Relaxed structures: MgCd2Zn4O7

One point defect at a time was put into MgCd2Zn4O7: O vacancy (site 5 of 7); Zn-on-Cd antisite (site 1 of 2); O interstitial. The perfect cell has 42 atoms. Its lattice was held, and the atoms relaxed.

MgCd2Zn4O7 (Cm), relaxed in PBEsol:
{"group": "Cm", "cell": {"a": 10.31, "b": 3.082, "c": 9.398, "beta": 95.93}, "sites": [["Cd", "2a", 0.0036, 0, 0.9983], ["Cd", "2a", 0.3556, 0.5, 0.4326], ["Mg", "2a", 0.2849, 0, 0.1414], ["O", "2a", 0.0143, 0.5, 0.5092], ["O", "2a", 0.0707, 0, 0.7762], ["O", "2a", 0.1592, 0.5, 0.0755], ["O", "2a", 0.1994, 0, 0.3465], ["O", "2a", 0.2857, 0.5, 0.6519], ["O", "2a", 0.3441, 0, 0.9207], ["O", "2a", 0.4258, 0.5, 0.2137], ["Zn", "2a", 0.0707, 0.5, 0.2874], ["Zn", "2a", 0.1424, 0, 0.5755], ["Zn", "2a", 0.2149, 0.5, 0.8543], ["Zn", "2a", 0.4286, 0, 0.7168]]}

A neutral O vacancy (site 5 of 7) in MgCd2Zn4O7 (Cm), 42-atom cell, relaxed in PBEsol:
41
Lattice="-5.1549 -4.6234 0.0095 5.1549 -4.6234 -0.0095 -0.9543 0 9.3496" pbc="T T T"
O 1.552 -4.623 0.724
O 1.52 -7.747 0.886
O 1.52 -1.5 0.886
Mg -2.272 -4.623 1.187
Mg 2.792 -6.164 1.342
Mg 2.792 -3.083 1.342
O -0.972 -6.14 1.993
O 4.234 -4.623 2.026
O -0.972 -3.107 1.993
Zn 0.362 -7.625 2.669
Zn 0.426 -4.623 2.72
Zn 0.362 -1.622 2.669
O 1.74 -6.139 3.26
O 1.74 -3.108 3.26
Cd -2.137 -5.97 3.959
Cd -2.137 -3.277 3.959
Cd 3.252 -4.623 4.06
O -0.31 -7.69 4.673
O -0.31 -1.556 4.673
O -0.281 -4.623 4.821
Zn -4.253 -4.623 5.329
Zn 0.919 -6.163 5.358
Zn 0.919 -3.084 5.358
O -2.749 -6.243 6.138
O -2.749 -3.004 6.138
O 2.39 -4.623 6.152
Zn -1.386 -4.623 6.64
Zn -1.39 -7.706 6.652
Zn -1.39 -1.541 6.652
O -5.128 -4.623 7.222
O 0.025 -6.2 7.273
O 0.025 -3.047 7.273
Zn -3.709 -6.188 7.931
Zn -3.709 -3.059 7.931
Zn 1.444 -4.623 8.002
O -2.508 -4.623 8.596
O -2.508 -7.694 8.71
O -2.508 -1.553 8.71
Cd -0.887 -6.181 9.317
Cd -6.056 -4.623 9.328
Cd -0.887 -3.066 9.317

A neutral O vacancy (site 5 of 7) in MgCd2Zn4O7 (Cm), 42-atom cell, relaxed in r2SCAN:
41
Lattice="-5.1613 -4.6239 0.0105 5.1613 -4.6239 -0.0105 -0.9572 0 9.3701" pbc="T T T"
O 1.556 -4.624 0.735
O 1.53 -7.746 0.872
O 1.53 -1.502 0.872
Mg -2.277 -4.624 1.189
Mg 2.792 -6.167 1.34
Mg 2.792 -3.081 1.34
O -0.976 -6.145 1.993
O 4.242 -4.624 2.032
O -0.976 -3.103 1.993
Zn 0.362 -7.619 2.676
Zn 0.438 -4.624 2.723
Zn 0.362 -1.629 2.676
O 1.741 -6.145 3.259
O 1.741 -3.103 3.259
Cd -2.137 -5.97 3.969
Cd -2.137 -3.278 3.969
Cd 3.253 -4.624 4.061
O -0.324 -7.685 4.693
O -0.324 -1.563 4.693
O -0.28 -4.624 4.826
Zn -4.261 -4.624 5.343
Zn 0.914 -6.163 5.379
Zn 0.914 -3.085 5.379
O -2.756 -6.242 6.159
O 2.391 -4.624 6.157
O -2.756 -3.005 6.159
Zn -1.389 -7.705 6.657
Zn -1.387 -4.624 6.655
Zn -1.389 -1.543 6.657
O -5.138 -4.624 7.24
O 0.022 -6.194 7.292
O 0.022 -3.054 7.292
Zn -3.71 -6.189 7.954
Zn 1.452 -4.624 8.015
Zn -3.71 -3.059 7.954
O -2.509 -4.624 8.628
O -2.514 -7.699 8.733
O -2.514 -1.549 8.733
Cd -0.892 -6.18 9.339
Cd -0.892 -3.067 9.339
Cd -6.068 -4.624 9.352

A neutral Zn-on-Cd antisite (site 1 of 2) in MgCd2Zn4O7 (Cm), 42-atom cell, relaxed in PBEsol:
42
Lattice="-5.1549 -4.6234 0.0095 5.1549 -4.6234 -0.0095 -0.9543 0 9.3496" pbc="T T T"
O 1.516 -7.757 0.653
O 1.567 -4.623 0.705
O 1.516 -1.49 0.653
Mg 2.817 -6.167 1.281
Mg -2.373 -4.623 1.32
Mg 2.817 -3.08 1.281
O 4.256 -4.623 1.874
O -0.99 -6.168 1.998
O -0.99 -3.079 1.998
Zn 0.462 -7.717 2.643
Zn 0.462 -1.53 2.643
Zn 0.449 -4.623 2.674
O 1.736 -6.167 3.203
O -3.426 -4.623 3.236
O 1.736 -3.08 3.203
Cd 3.275 -4.623 3.989
Cd -1.908 -6.169 4.06
Cd -1.908 -3.078 4.06
O -0.339 -4.623 4.746
O -0.343 -7.722 4.783
O -0.343 -1.525 4.783
Zn 0.918 -6.162 5.38
Zn -4.25 -4.623 5.429
Zn 0.918 -3.084 5.38
O -2.847 -6.153 6.124
O 2.326 -4.623 6.062
O -2.847 -3.094 6.124
Zn -1.422 -7.725 6.74
Zn -1.416 -4.623 6.717
Zn -1.422 -1.522 6.74
O 0.004 -6.157 7.26
O 0.004 -3.089 7.26
O -5.235 -4.623 7.409
Zn -3.772 -6.161 8.016
Zn 1.427 -4.623 7.986
Zn -3.772 -3.086 8.016
O -2.482 -4.623 8.619
O -2.423 -7.759 8.651
O -2.423 -1.488 8.651
Cd -0.92 -6.17 9.334
Cd -0.92 -3.077 9.334
Zn -6.064 -4.623 9.356

A neutral Zn-on-Cd antisite (site 1 of 2) in MgCd2Zn4O7 (Cm), 42-atom cell, relaxed in r2SCAN:
42
Lattice="-5.1613 -4.6239 0.0105 5.1613 -4.6239 -0.0105 -0.9572 0 9.3701" pbc="T T T"
O 1.518 -7.759 0.651
O 1.575 -4.624 0.701
O 1.518 -1.488 0.651
Mg 2.822 -6.165 1.279
Mg -2.379 -4.624 1.319
Mg 2.822 -3.082 1.279
O 4.262 -4.624 1.876
O -0.992 -6.168 2.001
O -0.992 -3.079 2.001
Zn 0.473 -7.718 2.646
Zn 0.473 -1.53 2.646
Zn 0.46 -4.624 2.684
O 1.744 -6.168 3.204
O -3.425 -4.624 3.24
O 1.744 -3.08 3.204
Cd 3.278 -4.624 3.996
Cd -1.91 -6.17 4.064
Cd -1.91 -3.078 4.064
O -0.346 -7.72 4.796
O -0.34 -4.624 4.759
O -0.346 -1.528 4.796
Zn 0.908 -6.163 5.405
Zn -4.265 -4.624 5.447
Zn 0.908 -3.084 5.405
O -2.854 -6.154 6.135
O 2.325 -4.624 6.078
O -2.854 -3.094 6.135
Zn -1.424 -4.624 6.733
Zn -1.428 -7.726 6.756
Zn -1.428 -1.522 6.756
O -0.002 -6.159 7.278
O -0.002 -3.089 7.278
O -5.244 -4.624 7.426
Zn -3.775 -6.159 8.035
Zn 1.432 -4.624 8.006
Zn -3.775 -3.089 8.035
O -2.488 -4.624 8.637
O -2.429 -7.761 8.672
O -2.429 -1.487 8.672
Cd -0.923 -6.169 9.357
Zn -6.076 -4.624 9.378
Cd -0.923 -3.078 9.357

A neutral O interstitial in MgCd2Zn4O7 (Cm), 42-atom cell, relaxed in PBEsol:
43
Lattice="-5.1549 -4.6234 0.0095 5.1549 -4.6234 -0.0095 -0.9543 0 9.3496" pbc="T T T"
Cd 0.006 -9.235 0.011
Cd 0 -3.089 0.01
O 1.585 -7.673 0.564
O 1.545 -4.671 0.616
O 1.606 -1.544 0.674
Mg -2.454 -4.523 1.241
Mg 2.695 -3.194 1.233
Mg 2.769 -6.175 1.292
O -0.867 -6.925 1.962
O 4.118 -4.775 1.954
O -1.029 -2.964 1.98
O -0.938 -5.446 2.089
Zn 0.409 -1.537 2.644
Zn 0.593 -4.546 2.849
Zn 0.582 -7.76 2.901
O -3.438 -4.655 3.22
O 1.747 -3.028 3.194
O 1.745 -6.159 3.279
Cd 3.311 -4.607 4.019
Cd -1.844 -3.085 4.042
Cd -1.929 -6.148 4.095
O -0.36 -7.685 4.81
O -0.337 -4.606 4.814
O -0.329 -1.533 4.815
Zn 0.948 -6.151 5.405
Zn -4.235 -4.632 5.462
Zn 0.922 -3.066 5.456
O 2.316 -4.608 6.039
O -2.856 -6.172 6.116
O -2.85 -3.115 6.056
Zn -1.425 -7.713 6.715
Zn -1.417 -4.612 6.717
Zn -1.41 -1.533 6.709
O -0.005 -6.152 7.224
O -5.177 -4.612 7.293
O -0.026 -3.078 7.291
Zn -3.779 -6.168 8.017
Zn 1.389 -4.641 7.956
Zn -3.756 -3.076 7.964
O -2.455 -1.54 8.524
O -2.496 -7.724 8.56
O -2.472 -4.638 8.578
Cd -0.934 -6.176 9.277
